Relaxed structures: CaLa2P

The outermost plane of Ca on both faces of a (11-20) film of CaLa2P was replaced by Mg, Sr or Ba. The film has 16 atoms in its cell. They relaxed, at the in-plane lattice that an earlier step gave it.

A (11-20) film of CaLa2P, about 8 Å thick (on the ordered crystal's own axes), relaxed in PBEsol:
16
Lattice="10.3698 0 0 -1.5531 6.7753 0 0 0 19.0198" pbc="T T F"
P 5.185 0 6.46
La 3.133 1.787 6.543
La 5.683 4.989 6.543
Ca -0.777 3.388 6.747
P 4.408 3.388 8.417
Ca 0 0 8.548
La 6.557 1.456 8.571
La 2.26 5.32 8.571
La 3.036 1.932 10.449
La 5.781 4.843 10.449
Ca -0.777 3.388 10.472
P 5.185 0 10.603
Ca 0 0 12.273
La 6.46 1.601 12.477
La 2.357 5.174 12.477
P 4.408 3.388 12.559

A (11-20) film of CaLa2P, about 8 Å thick (on the ordered crystal's own axes), with Mg for the outermost Ca, relaxed in PBEsol:
16
Lattice="10.3698 0 0 -1.5531 6.7753 0 0 0 19.099" pbc="T T F"
P 5.185 0 6.502
La 3.162 1.853 6.58
La 5.655 4.922 6.58
Mg -0.777 3.388 7.382
Ca 0 0 8.43
P 4.408 3.388 8.508
La 6.578 1.47 8.579
La 2.239 5.305 8.579
La 3.016 1.917 10.521
La 5.801 4.858 10.521
P 5.185 0 10.591
Ca -0.777 3.388 10.669
Mg 0 0 11.717
La 6.431 1.534 12.52
La 2.385 5.241 12.52
P 4.408 3.388 12.597

A (11-20) film of CaLa2P, about 8 Å thick (on the ordered crystal's own axes), with Sr for the outermost Ca, relaxed in PBEsol:
16
Lattice="10.3698 0 0 -1.5531 6.7753 0 0 0 19.099" pbc="T T F"
P 5.185 0 6.503
Sr -0.777 3.388 6.512
La 3.119 1.752 6.596
La 5.698 5.024 6.596
P 4.408 3.388 8.438
Ca 0 0 8.641
La 6.55 1.454 8.624
La 2.267 5.321 8.624
La 3.043 1.934 10.475
Ca -0.777 3.388 10.458
La 5.773 4.842 10.475
P 5.185 0 10.661
La 6.474 1.636 12.503
La 2.342 5.139 12.503
Sr 0 0 12.587
P 4.408 3.388 12.596

A (11-20) film of CaLa2P, about 8 Å thick (on the ordered crystal's own axes), with Ba for the outermost Ca, relaxed in PBEsol:
16
Lattice="10.3698 0 0 -1.5531 6.7753 0 0 0 19.099" pbc="T T F"
Ba -0.777 3.388 6.349
P 5.185 0 6.51
La 3.117 1.75 6.598
La 5.699 5.025 6.598
P 4.408 3.388 8.436
La 6.551 1.455 8.629
La 2.266 5.321 8.629
Ca 0 0 8.662
Ca -0.777 3.388 10.437
La 3.043 1.933 10.47
La 5.774 4.842 10.47
P 5.185 0 10.663
La 6.476 1.637 12.501
La 2.341 5.138 12.501
P 4.408 3.388 12.589
Ba 0 0 12.75
